Relaxed structures: Hf3Rh2Al3

In Hf3Rh2Al3, one Al atom in 9 was replaced by Ge or In. All runs used one cell of 24 atoms, in which the atoms and the lattice relaxed.

Hf3Rh2Al3 (P-62m), relaxed in r2SCAN:
{"group": "P-62m", "cell": {"a": 7.129, "c": 3.262}, "sites": [["Al", "3g", 0, 0.2289, 0.5], ["Hf", "3f", 0, 0.5826, 0], ["Rh", "2d", "1/3", "2/3", 0.5]]}

Hf3Rh2Al3 (P-62m), relaxed in PBEsol:
{"group": "P-62m", "cell": {"a": 7.094, "c": 3.246}, "sites": [["Al", "3g", 0, 0.2299, 0.5], ["Hf", "3f", 0, 0.5838, 0], ["Rh", "2d", "1/3", "2/3", 0.5]]}

Ge substituting for Al in Hf3Rh2Al3 (P-62m), 1 in 9, relaxed in r2SCAN:
24
Lattice="7.1393 0 3.2726 -3.5695 6.1255 3.2724 -3.5695 -6.1255 3.2724" pbc="T T T"
Al 0.823 -1.402 1.676
Al 0.823 1.402 1.676
Al -1.642 0 1.765
Hf -1.486 -2.584 3.273
Hf 2.998 0 3.29
Hf -1.486 2.584 3.273
Al -1.642 0 4.78
Rh -0.023 -4.072 4.932
Rh 3.562 -2.072 4.908
Rh -3.566 -2.046 4.888
Al 0.828 -1.42 4.89
Al 0.828 1.42 4.89
Rh -3.566 2.046 4.888
Rh 3.562 2.072 4.908
Rh -0.023 4.072 4.932
Hf 2.086 -3.617 6.549
Hf -1.488 -2.501 6.541
Hf -4.163 0 6.534
Hf 2.936 0 6.538
Hf -1.488 2.501 6.541
Hf 2.086 3.617 6.549
Al 0.845 -1.405 8.161
Ge -1.648 0 8.177
Al 0.845 1.405 8.161

Ge substituting for Al in Hf3Rh2Al3 (P-62m), 1 in 9, relaxed in PBEsol:
24
Lattice="7.1064 0 3.2525 -3.5531 6.0988 3.2523 -3.5531 -6.0988 3.2523" pbc="T T T"
Al 0.823 -1.402 1.659
Al -1.641 0 1.737
Al 0.823 1.402 1.659
Hf -1.473 -2.564 3.252
Hf 2.973 0 3.269
Hf -1.473 2.564 3.252
Al -1.64 0 4.766
Rh -0.023 -4.054 4.904
Rh 3.546 -2.063 4.878
Rh -3.55 -2.038 4.855
Al 0.826 -1.419 4.867
Al 0.826 1.419 4.867
Rh -3.55 2.038 4.855
Rh 3.546 2.063 4.878
Rh -0.023 4.054 4.904
Hf 2.082 -3.612 6.507
Hf -1.482 -2.481 6.503
Hf -4.149 0 6.496
Hf 2.92 0 6.497
Hf -1.482 2.481 6.503
Hf 2.082 3.612 6.507
Al 0.844 -1.404 8.111
Ge -1.649 0 8.129
Al 0.844 1.404 8.111

In substituting for Al in Hf3Rh2Al3 (P-62m), 1 in 9, relaxed in r2SCAN:
24
Lattice="7.1694 0 3.2635 -3.5846 6.1982 3.2633 -3.5846 -6.1982 3.2633" pbc="T T T"
Al 0.81 -1.416 1.609
Al 0.81 1.416 1.609
Al -1.657 0 1.657
Hf -1.496 -2.579 3.265
Hf 2.942 0 3.267
Hf -1.496 2.579 3.265
Rh -0.019 -4.115 4.89
Rh -3.577 -2.062 4.909
Rh 3.589 -2.061 4.885
Al 0.814 -1.412 4.906
Al -1.654 0 4.863
Al 0.814 1.412 4.906
Rh -3.577 2.062 4.909
Rh 3.589 2.061 4.885
Rh -0.019 4.115 4.89
Hf 2.091 -3.571 6.535
Hf -1.497 -2.63 6.517
Hf -4.205 0 6.524
Hf 2.991 0 6.525
Hf -1.497 2.63 6.517
Hf 2.091 3.571 6.535
Al 0.867 -1.449 8.17
In -1.579 0 8.165
Al 0.867 1.449 8.17

In substituting for Al in Hf3Rh2Al3 (P-62m), 1 in 9, relaxed in PBEsol:
24
Lattice="7.1334 0 3.2459 -3.5666 6.1672 3.2457 -3.5666 -6.1672 3.2457" pbc="T T T"
Al 0.809 -1.416 1.601
Al -1.655 0 1.642
Al 0.809 1.416 1.601
Hf -1.485 -2.557 3.247
Hf 2.919 0 3.248
Hf -1.485 2.557 3.247
Al -1.652 0 4.841
Rh -0.018 -4.094 4.863
Rh -3.559 -2.051 4.884
Rh 3.571 -2.051 4.858
Al 0.814 -1.411 4.88
Al 0.814 1.411 4.88
Rh -3.559 2.051 4.884
Rh 3.571 2.051 4.858
Rh -0.018 4.094 4.863
Hf 2.084 -3.56 6.499
Hf -1.485 -2.608 6.482
Hf -4.192 0 6.49
Hf 2.97 0 6.49
Hf -1.485 2.608 6.482
Hf 2.084 3.56 6.499
Al 0.864 -1.447 8.126
In -1.577 0 8.122
Al 0.864 1.447 8.126
